Relaxed structures: La2Si2O7

A uniaxial stress strained La2Si2O7 along [010]. Positive strain is tensile. The atoms and the rest of the lattice relaxed, so that the only stress is the imposed one.

La2Si2O7 (P-1), -1.6% uniaxial strain along [010], relaxed in r2SCAN:
{"group": "P-1", "cell": {"a": 6.765, "b": 6.835, "c": 12.555, "alpha": 88.03, "beta": 82.66, "gamma": 88.95}, "sites": [["La", "2i", 0.1652, 0.9166, 0.8436], ["La", "2i", 0.2217, 0.2367, 0.3494], ["La", "2i", 0.2346, 0.6773, 0.1389], ["La", "2i", 0.3676, 0.3673, 0.6397], ["O", "2i", 0.0823, 0.9234, 0.2918], ["O", "2i", 0.1001, 0.303, 0.5405], ["O", "2i", 0.1399, 0.2942, 0.8376], ["O", "2i", 0.1432, 0.7025, 0.6637], ["O", "2i", 0.1677, 0.3076, 0.1636], ["O", "2i", 0.1736, 0.9956, 0.0475], ["O", "2i", 0.1825, 0.6184, 0.956], ["O", "2i", 0.217, 0.9084, 0.4755], ["O", "2i", 0.2498, 0.5988, 0.3468], ["O", "2i", 0.3717, 0.0139, 0.6539], ["O", "2i", 0.4066, 0.2993, 0.9811], ["O", "2i", 0.4635, 0.4957, 0.8034], ["O", "2i", 0.4821, 0.0609, 0.15], ["O", "2i", 0.4932, 0.6889, 0.5524], ["Si", "2i", 0.1034, 0.774, 0.3937], ["Si", "2i", 0.2848, 0.4323, 0.8959], ["Si", "2i", 0.3044, 0.8352, 0.5879], ["Si", "2i", 0.3147, 0.1627, 0.087]]}

La2Si2O7 (P-1), -1.6% uniaxial strain along [010], relaxed in PBEsol:
{"group": "P-1", "cell": {"a": 6.724, "b": 6.796, "c": 12.483, "alpha": 87.9, "beta": 82.52, "gamma": 89.02}, "sites": [["La", "2i", 0.1639, 0.9176, 0.8435], ["La", "2i", 0.2234, 0.2372, 0.3484], ["La", "2i", 0.2352, 0.6779, 0.1394], ["La", "2i", 0.3673, 0.3685, 0.6398], ["O", "2i", 0.082, 0.9253, 0.2899], ["O", "2i", 0.1024, 0.3041, 0.5393], ["O", "2i", 0.1395, 0.2946, 0.836], ["O", "2i", 0.1402, 0.7011, 0.6643], ["O", "2i", 0.166, 0.3094, 0.1634], ["O", "2i", 0.1725, 0.9942, 0.047], ["O", "2i", 0.1808, 0.621, 0.957], ["O", "2i", 0.2175, 0.9127, 0.4745], ["O", "2i", 0.2512, 0.5984, 0.3459], ["O", "2i", 0.3711, 0.016, 0.6554], ["O", "2i", 0.4107, 0.2997, 0.9798], ["O", "2i", 0.4653, 0.5005, 0.8018], ["O", "2i", 0.483, 0.0588, 0.1514], ["O", "2i", 0.494, 0.6882, 0.5522], ["Si", "2i", 0.1025, 0.7747, 0.3933], ["Si", "2i", 0.2848, 0.4346, 0.8953], ["Si", "2i", 0.3035, 0.8364, 0.5882], ["Si", "2i", 0.3155, 0.1624, 0.0871]]}

La2Si2O7 (P-1), -0.8% uniaxial strain along [010], relaxed in r2SCAN:
{"group": "P-1", "cell": {"a": 6.82, "b": 6.828, "c": 12.536, "alpha": 88.16, "beta": 82.75, "gamma": 88.92}, "sites": [["La", "2i", 0.1657, 0.9178, 0.8439], ["La", "2i", 0.2183, 0.2372, 0.3506], ["La", "2i", 0.2357, 0.6773, 0.1387], ["La", "2i", 0.3674, 0.3683, 0.6396], ["O", "2i", 0.0834, 0.9235, 0.2916], ["O", "2i", 0.0986, 0.3033, 0.5414], ["O", "2i", 0.1391, 0.2939, 0.8381], ["O", "2i", 0.1456, 0.7025, 0.6637], ["O", "2i", 0.1688, 0.308, 0.1646], ["O", "2i", 0.1735, 0.9959, 0.0479], ["O", "2i", 0.1837, 0.619, 0.9555], ["O", "2i", 0.2169, 0.9079, 0.4756], ["O", "2i", 0.2496, 0.5981, 0.3468], ["O", "2i", 0.369, 0.0161, 0.6542], ["O", "2i", 0.405, 0.2994, 0.9819], ["O", "2i", 0.4628, 0.4921, 0.8037], ["O", "2i", 0.4819, 0.0609, 0.1499], ["O", "2i", 0.494, 0.6908, 0.5527], ["Si", "2i", 0.1039, 0.7736, 0.3934], ["Si", "2i", 0.2846, 0.4312, 0.896], ["Si", "2i", 0.3051, 0.8359, 0.588], ["Si", "2i", 0.3144, 0.1626, 0.0878]]}

La2Si2O7 (P-1), -0.8% uniaxial strain along [010], relaxed in PBEsol:
{"group": "P-1", "cell": {"a": 6.779, "b": 6.789, "c": 12.465, "alpha": 88.04, "beta": 82.64, "gamma": 88.99}, "sites": [["La", "2i", 0.1643, 0.9189, 0.8438], ["La", "2i", 0.2194, 0.238, 0.3499], ["La", "2i", 0.2366, 0.6779, 0.139], ["La", "2i", 0.3672, 0.3696, 0.6397], ["O", "2i", 0.0831, 0.9255, 0.2896], ["O", "2i", 0.1007, 0.3044, 0.5404], ["O", "2i", 0.1384, 0.2943, 0.8365], ["O", "2i", 0.1429, 0.7011, 0.6642], ["O", "2i", 0.1673, 0.3097, 0.1645], ["O", "2i", 0.1723, 0.9946, 0.0474], ["O", "2i", 0.1818, 0.6216, 0.9565], ["O", "2i", 0.2173, 0.9121, 0.4746], ["O", "2i", 0.2511, 0.5978, 0.3459], ["O", "2i", 0.3683, 0.0184, 0.6558], ["O", "2i", 0.4091, 0.2998, 0.9808], ["O", "2i", 0.4645, 0.4967, 0.8022], ["O", "2i", 0.4832, 0.0584, 0.1512], ["O", "2i", 0.495, 0.6902, 0.5524], ["Si", "2i", 0.1031, 0.7744, 0.3929], ["Si", "2i", 0.2844, 0.4333, 0.8955], ["Si", "2i", 0.3045, 0.8371, 0.5883], ["Si", "2i", 0.3154, 0.1622, 0.0879]]}

La2Si2O7 (P-1), +0.8% uniaxial strain along [010], relaxed in r2SCAN:
{"group": "P-1", "cell": {"a": 6.813, "b": 6.93, "c": 12.498, "alpha": 82.93, "beta": 88.41, "gamma": 88.82}, "sites": [["La", "2i", 0.0795, 0.833, 0.1555], ["La", "2i", 0.2382, 0.2123, 0.3528], ["La", "2i", 0.3223, 0.7618, 0.8616], ["La", "2i", 0.3702, 0.3668, 0.6392], ["O", "2i", 0.0033, 0.8267, 0.9513], ["O", "2i", 0.0201, 0.3636, 0.655], ["O", "2i", 0.0603, 0.481, 0.15], ["O", "2i", 0.0765, 0.9148, 0.7088], ["O", "2i", 0.093, 0.7835, 0.5242], ["O", "2i", 0.2935, 0.138, 0.839], ["O", "2i", 0.2975, 0.8499, 0.3364], ["O", "2i", 0.2996, 0.4021, 0.9835], ["O", "2i", 0.3038, 0.0956, 0.5431], ["O", "2i", 0.3053, 0.5048, 0.4467], ["O", "2i", 0.3093, 0.1712, 0.1664], ["O", "2i", 0.3797, 0.8137, 0.0455], ["O", "2i", 0.4032, 0.7507, 0.6531], ["O", "2i", 0.4853, 0.4615, 0.8041], ["Si", "2i", 0.1624, 0.3138, 0.0892], ["Si", "2i", 0.1628, 0.6938, 0.4117], ["Si", "2i", 0.2271, 0.8953, 0.6071], ["Si", "2i", 0.4293, 0.2843, 0.8963]]}

La2Si2O7 (P-1), +0.8% uniaxial strain along [010], relaxed in PBEsol:
{"group": "P-1", "cell": {"a": 6.774, "b": 6.888, "c": 12.426, "alpha": 82.82, "beta": 88.24, "gamma": 88.9}, "sites": [["La", "2i", 0.0782, 0.8347, 0.1556], ["La", "2i", 0.2392, 0.213, 0.3521], ["La", "2i", 0.3216, 0.7607, 0.8614], ["La", "2i", 0.3715, 0.3666, 0.6393], ["O", "2i", 0.0043, 0.828, 0.9519], ["O", "2i", 0.0222, 0.3628, 0.6566], ["O", "2i", 0.0574, 0.4824, 0.1511], ["O", "2i", 0.0742, 0.9153, 0.7109], ["O", "2i", 0.0887, 0.783, 0.5252], ["O", "2i", 0.2939, 0.1372, 0.8375], ["O", "2i", 0.2992, 0.8525, 0.3359], ["O", "2i", 0.3001, 0.4064, 0.9823], ["O", "2i", 0.3049, 0.0978, 0.5422], ["O", "2i", 0.3059, 0.5036, 0.447], ["O", "2i", 0.3111, 0.17, 0.1663], ["O", "2i", 0.3771, 0.8155, 0.0446], ["O", "2i", 0.4033, 0.7494, 0.6541], ["O", "2i", 0.49, 0.4632, 0.8026], ["Si", "2i", 0.1618, 0.6943, 0.4114], ["Si", "2i", 0.162, 0.3148, 0.0893], ["Si", "2i", 0.2262, 0.8962, 0.6077], ["Si", "2i", 0.4315, 0.2841, 0.8957]]}

La2Si2O7 (P-1), +1.6% uniaxial strain along [010], relaxed in r2SCAN:
{"group": "P-1", "cell": {"a": 6.806, "b": 6.984, "c": 12.479, "alpha": 82.98, "beta": 88.51, "gamma": 88.78}, "sites": [["La", "2i", 0.0781, 0.8322, 0.1553], ["La", "2i", 0.2387, 0.21, 0.3536], ["La", "2i", 0.3219, 0.7605, 0.8617], ["La", "2i", 0.3712, 0.3662, 0.6389], ["O", "2i", 0.0027, 0.8268, 0.951], ["O", "2i", 0.0218, 0.3612, 0.6554], ["O", "2i", 0.0597, 0.4801, 0.1501], ["O", "2i", 0.0766, 0.914, 0.709], ["O", "2i", 0.0933, 0.7838, 0.524], ["O", "2i", 0.2933, 0.1377, 0.8395], ["O", "2i", 0.2975, 0.8479, 0.3363], ["O", "2i", 0.2998, 0.4009, 0.9842], ["O", "2i", 0.3035, 0.5045, 0.4465], ["O", "2i", 0.304, 0.0942, 0.5438], ["O", "2i", 0.3102, 0.1724, 0.1672], ["O", "2i", 0.3789, 0.8123, 0.0459], ["O", "2i", 0.4037, 0.7509, 0.653], ["O", "2i", 0.4824, 0.4609, 0.8042], ["Si", "2i", 0.1622, 0.6934, 0.4115], ["Si", "2i", 0.1624, 0.3134, 0.0898], ["Si", "2i", 0.2275, 0.8949, 0.6073], ["Si", "2i", 0.4286, 0.2843, 0.8964]]}

La2Si2O7 (P-1), +1.6% uniaxial strain along [010], relaxed in PBEsol:
{"group": "P-1", "cell": {"a": 6.767, "b": 6.942, "c": 12.409, "alpha": 82.91, "beta": 88.33, "gamma": 88.85}, "sites": [["La", "2i", 0.0765, 0.8341, 0.1553], ["La", "2i", 0.2401, 0.2098, 0.3532], ["La", "2i", 0.3211, 0.7587, 0.8616], ["La", "2i", 0.3724, 0.3661, 0.6391], ["O", "2i", 0.0035, 0.8283, 0.9516], ["O", "2i", 0.0239, 0.3602, 0.6571], ["O", "2i", 0.0561, 0.4819, 0.1507], ["O", "2i", 0.0739, 0.9146, 0.7111], ["O", "2i", 0.0889, 0.7833, 0.5251], ["O", "2i", 0.2939, 0.1367, 0.838], ["O", "2i", 0.2993, 0.8504, 0.336], ["O", "2i", 0.3006, 0.405, 0.9831], ["O", "2i", 0.304, 0.503, 0.4468], ["O", "2i", 0.3053, 0.0961, 0.5432], ["O", "2i", 0.3121, 0.1718, 0.1673], ["O", "2i", 0.3762, 0.8142, 0.045], ["O", "2i", 0.4034, 0.7492, 0.6542], ["O", "2i", 0.487, 0.4623, 0.8028], ["Si", "2i", 0.1612, 0.6937, 0.4113], ["Si", "2i", 0.162, 0.3146, 0.0899], ["Si", "2i", 0.2263, 0.8957, 0.608], ["Si", "2i", 0.4309, 0.2838, 0.8958]]}

La2Si2O7 (P-1), +1.6% uniaxial strain along [010], other dimensions held, relaxed in r2SCAN:
{"group": "P-1", "cell": {"a": 6.82, "b": 6.985, "c": 12.52, "alpha": 82.73, "beta": 88.29, "gamma": 88.86}, "sites": [["La", "2i", 0.0786, 0.8326, 0.1552], ["La", "2i", 0.2389, 0.2105, 0.3534], ["La", "2i", 0.3223, 0.7609, 0.8617], ["La", "2i", 0.3701, 0.3661, 0.6388], ["O", "2i", 0.0028, 0.8266, 0.9505], ["O", "2i", 0.0204, 0.3604, 0.6551], ["O", "2i", 0.0605, 0.481, 0.1495], ["O", "2i", 0.0763, 0.9135, 0.7087], ["O", "2i", 0.0945, 0.7834, 0.5241], ["O", "2i", 0.2931, 0.1377, 0.8399], ["O", "2i", 0.2985, 0.8491, 0.3364], ["O", "2i", 0.2994, 0.401, 0.9836], ["O", "2i", 0.3033, 0.0951, 0.5435], ["O", "2i", 0.3041, 0.5048, 0.4464], ["O", "2i", 0.3097, 0.1731, 0.167], ["O", "2i", 0.3796, 0.8114, 0.0462], ["O", "2i", 0.4037, 0.7518, 0.653], ["O", "2i", 0.4816, 0.4611, 0.8035], ["Si", "2i", 0.1623, 0.3139, 0.0896], ["Si", "2i", 0.1632, 0.694, 0.4116], ["Si", "2i", 0.2274, 0.8949, 0.6071], ["Si", "2i", 0.4282, 0.2845, 0.8961]]}

La2Si2O7 (P-1), +1.6% uniaxial strain along [010], other dimensions held, relaxed in PBEsol:
{"group": "P-1", "cell": {"a": 6.781, "b": 6.943, "c": 12.448, "alpha": 82.6, "beta": 88.14, "gamma": 88.95}, "sites": [["La", "2i", 0.0772, 0.8343, 0.1552], ["La", "2i", 0.24, 0.2109, 0.3529], ["La", "2i", 0.3215, 0.7595, 0.8615], ["La", "2i", 0.3714, 0.3659, 0.639], ["O", "2i", 0.0038, 0.828, 0.9511], ["O", "2i", 0.0225, 0.3594, 0.6568], ["O", "2i", 0.0575, 0.4825, 0.1504], ["O", "2i", 0.0739, 0.9139, 0.7108], ["O", "2i", 0.0901, 0.7829, 0.5252], ["O", "2i", 0.2934, 0.1368, 0.8385], ["O", "2i", 0.3001, 0.4054, 0.9824], ["O", "2i", 0.3003, 0.8518, 0.336], ["O", "2i", 0.3044, 0.0972, 0.5427], ["O", "2i", 0.3046, 0.5035, 0.4467], ["O", "2i", 0.3116, 0.1722, 0.1669], ["O", "2i", 0.3769, 0.8132, 0.0452], ["O", "2i", 0.4037, 0.7502, 0.6541], ["O", "2i", 0.4862, 0.4627, 0.802], ["Si", "2i", 0.1618, 0.315, 0.0897], ["Si", "2i", 0.1621, 0.6945, 0.4114], ["Si", "2i", 0.2264, 0.8957, 0.6078], ["Si", "2i", 0.4304, 0.2842, 0.8956]]}
